Relaxed structures: Rb2VCl4Br2

In Rb2VCl4Br2, one Rb atom in 8 was replaced by Sr, Cs or Ba. All runs used one cell of 36 atoms, in which the atoms and the lattice relaxed.

Sr substituting for Rb in Rb2VCl4Br2 (I4/mmm), 1 in 8, spin-polarized, relaxed in r2SCAN (doubtful: the cells may be in different spin or electronic states, so their differences needn't come from the stated change):
36
Lattice="7.0041 6.9897 -0.0004 -7.1166 7.1026 0 7.06 -0.0567 10.5221" pbc="T T T"
V -0.007 0.061 0.015
V -0.049 6.982 0.015
Cl 5.344 5.467 0.177
Cl -1.709 8.596 0.161
Cl 1.604 8.566 0.175
Cl 1.54 12.538 0.16
Sr -0.029 3.522 1.735
Br -0.056 6.643 2.566
Br 7.005 7.391 2.566
Br 3.064 3.496 2.75
Rb 3.474 7.018 2.681
Rb -3.586 7.072 2.654
Rb -0.082 10.568 2.665
Br 3.883 10.538 2.751
Cl 5.036 1.888 5.111
Cl 5.012 5.098 5.111
Cl 1.937 8.935 5.113
Cl 1.912 12.146 5.113
V 3.326 3.49 5.295
V 3.624 10.544 5.296
Cl 1.823 1.818 5.414
Cl 1.792 5.149 5.42
Cl 5.158 8.885 5.42
Cl 5.126 12.217 5.415
Rb 7.034 3.466 7.566
Br 3.54 3.494 7.787
Br 3.411 10.54 7.789
Rb 3.474 7.017 7.921
Rb 10.534 6.961 7.901
Br -0.056 6.995 8.022
Br 7.003 7.038 8.021
Rb 6.977 10.511 8.12
Cl 5.416 1.713 10.415
Cl 8.688 1.69 10.43
Cl 5.375 5.24 10.429
Cl 8.647 5.217 10.415

Cs substituting for Rb in Rb2VCl4Br2 (I4/mmm), 1 in 8, spin-polarized, relaxed in r2SCAN (doubtful: the cells may be in different spin or electronic states, so their differences needn't come from the stated change):
{"group": "I-42m", "cell": {"a": 10.16, "c": 20.597}, "sites": [["Br", "8i", 0.2453, 0.2453, 0.0038], ["Br", "8i", 0.2488, 0.2488, 0.2478], ["Cl", "16j", 0.0203, 0.2462, 0.1264], ["Cl", "16j", 0.0256, 0.2523, 0.6254], ["Cs", "2b", 0, 0, 0.5], ["Rb", "2a", 0, 0, 0], ["Rb", "4c", 0, 0.5, 0], ["Rb", "4d", 0, 0.5, 0.25], ["Rb", "4e", 0, 0, 0.2514], ["V", "8i", 0.2468, 0.2468, 0.1259]]}

Cs substituting for Rb in Rb2VCl4Br2 (I4/mmm), 1 in 8, spin-polarized, relaxed in PBEsol:
{"group": "I-42m", "cell": {"a": 10.067, "c": 19.936}, "sites": [["Br", "8i", 0.2456, 0.2456, 0.0018], ["Br", "8i", 0.2487, 0.2487, 0.2501], ["Cl", "16j", 0.0192, 0.2473, 0.1265], ["Cl", "16j", 0.0248, 0.2534, 0.6255], ["Cs", "2b", 0, 0, 0.5], ["Rb", "2a", 0, 0, 0], ["Rb", "4c", 0, 0.5, 0], ["Rb", "4d", 0, 0.5, 0.25], ["Rb", "4e", 0, 0, 0.2517], ["V", "8i", 0.2466, 0.2466, 0.1262]]}

Ba substituting for Rb in Rb2VCl4Br2 (I4/mmm), 1 in 8, spin-polarized, relaxed in r2SCAN (doubtful: the cells may be in different spin or electronic states, so their differences needn't come from the stated change):
{"group": "I-42m", "cell": {"a": 10.052, "c": 20.497}, "sites": [["Ba", "2b", 0, 0, 0.5], ["Br", "8i", 0.2426, 0.2426, 0.5002], ["Br", "8i", 0.2472, 0.2472, 0.7464], ["Cl", "16j", 0.0143, 0.2419, 0.6226], ["Cl", "16j", 0.0244, 0.2574, 0.1226], ["Rb", "2a", 0, 0, 0], ["Rb", "4c", 0, 0.5, 0], ["Rb", "4d", 0, 0.5, 0.25], ["Rb", "4e", 0, 0, 0.2474], ["V", "8i", 0.2464, 0.2464, 0.6242]]}

Ba substituting for Rb in Rb2VCl4Br2 (I4/mmm), 1 in 8, spin-polarized, relaxed in PBEsol:
{"group": "I-42m", "cell": {"a": 9.963, "c": 19.862}, "sites": [["Ba", "2b", 0, 0, 0.5], ["Br", "8i", 0.2416, 0.2416, 0.4986], ["Br", "8i", 0.2462, 0.2462, 0.7487], ["Cl", "16j", 0.0128, 0.2402, 0.6227], ["Cl", "16j", 0.0245, 0.2566, 0.1227], ["Rb", "2a", 0, 0, 0], ["Rb", "4c", 0, 0.5, 0], ["Rb", "4d", 0, 0.5, 0.25], ["Rb", "4e", 0, 0, 0.2461], ["V", "8i", 0.245, 0.245, 0.6246]]}
